Relaxed structures: MgCuP

Films of MgCuP with (100) faces were cut to different thicknesses. Each has the bulk's composition, and bare surfaces. Indices refer to the conventional cell of the ordered crystal (Pnma). The in-plane lattice was held at the bulk's, and all atoms relaxed.

The (100) surface of MgCuP (Pnma), 6.5 Å film, relaxed in PBEsol (Quantum ESPRESSO):
12
Lattice="3.816 0 0 0 7.0342 0 0 0 19.0854" pbc="T T F"
Mg 0.954 2.28 6.709
Cu 0.954 6.658 7.592
P 2.862 0.909 7.737
P 0.954 4.408 7.936
Cu 2.862 3.134 8.737
Mg 2.862 5.703 9.271
Mg 0.954 1.331 9.814
Cu 0.954 3.9 10.349
P 2.862 2.626 11.15
P 0.954 6.125 11.348
Cu 2.862 0.376 11.493
Mg 2.862 4.754 12.377

The (100) surface of MgCuP (Pnma), 9.7 Å film, relaxed in PBEsol (Quantum ESPRESSO):
18
Lattice="3.816 0 0 0 7.0342 0 0 0 22.3156" pbc="T T F"
Mg 0.954 2.259 6.714
Cu 0.954 6.626 7.599
P 2.862 0.889 7.725
P 0.954 4.371 7.95
Cu 2.862 3.1 8.735
Mg 2.862 5.701 9.29
Mg 0.954 1.303 9.776
Cu 0.954 3.925 10.391
P 2.862 2.646 11.154
P 0.954 6.163 11.161
Cu 2.862 0.408 11.925
Mg 2.862 4.82 12.54
Mg 0.954 2.184 13.026
Cu 0.954 6.617 13.58
P 2.862 0.854 14.365
P 0.954 4.406 14.591
Cu 2.862 3.109 14.717
Mg 2.862 5.776 15.601

The (100) surface of MgCuP (Pnma), 12.9 Å film, relaxed in PBEsol (Quantum ESPRESSO):
24
Lattice="3.816 0 0 0 7.0342 0 0 0 25.5457" pbc="T T F"
Mg 0.954 2.29 6.755
Cu 0.954 6.658 7.594
P 2.862 0.915 7.71
P 0.954 4.409 7.959
Cu 2.862 3.129 8.741
Mg 2.862 5.729 9.292
Mg 0.954 1.325 9.775
Cu 0.954 3.957 10.388
P 2.862 2.652 11.141
P 0.954 6.191 11.171
Cu 2.862 0.423 11.946
Mg 2.862 4.787 12.574
Mg 0.954 2.247 12.972
Cu 0.954 6.612 13.599
P 2.862 0.843 14.375
P 0.954 4.383 14.405
Cu 2.862 3.077 15.158
Mg 2.862 5.709 15.771
Mg 0.954 1.305 16.254
Cu 0.954 3.905 16.805
P 2.862 2.625 17.586
P 0.954 6.119 17.836
Cu 2.862 0.376 17.952
Mg 2.862 4.744 18.791
